Relaxed structures: Zn5S4Se

In Zn5S4Se, every Zn atom was replaced by Mg or Cd. Each began in the structure of Zn5S4Se, and the atoms and the lattice relaxed within its symmetry.

Zn5S4Se (R3m), relaxed in LDA (SIESTA):
{"group": "R3m", "cell": {"a": 3.81, "c": 46.72}, "sites": [["S", "3a", 0, 0, 0.2495], ["S", "3a", 0, 0, 0.4519], ["S", "3a", 0, 0, 0.6483], ["S", "3a", 0, 0, 0.8507], ["Se", "3a", 0, 0, 0.0494], ["Zn", "3a", 0, 0, 0.2], ["Zn", "3a", 0, 0, 0.4027], ["Zn", "3a", 0, 0, 0.5988], ["Zn", "3a", 0, 0, 0.8012], ["Zn", "3a", 0, 0, 0.9975]]}

Mg5S4Se (R3m), relaxed in LDA (SIESTA):
{"group": "R3m", "cell": {"a": 4.028, "c": 49.361}, "sites": [["Mg", "3a", 0, 0, 0.0024], ["Mg", "3a", 0, 0, 0.1988], ["Mg", "3a", 0, 0, 0.4012], ["Mg", "3a", 0, 0, 0.5976], ["Mg", "3a", 0, 0, 0.8], ["S", "3a", 0, 0, 0.1493], ["S", "3a", 0, 0, 0.3517], ["S", "3a", 0, 0, 0.5481], ["S", "3a", 0, 0, 0.7505], ["Se", "3a", 0, 0, 0.9505]]}

Cd5S4Se (R3m), relaxed in LDA (SIESTA):
{"group": "R3m", "cell": {"a": 4.126, "c": 50.581}, "sites": [["Cd", "3a", 0, 0, 0.2], ["Cd", "3a", 0, 0, 0.4026], ["Cd", "3a", 0, 0, 0.5988], ["Cd", "3a", 0, 0, 0.8012], ["Cd", "3a", 0, 0, 0.9975], ["S", "3a", 0, 0, 0.2495], ["S", "3a", 0, 0, 0.4519], ["S", "3a", 0, 0, 0.6484], ["S", "3a", 0, 0, 0.8507], ["Se", "3a", 0, 0, 0.0493]]}
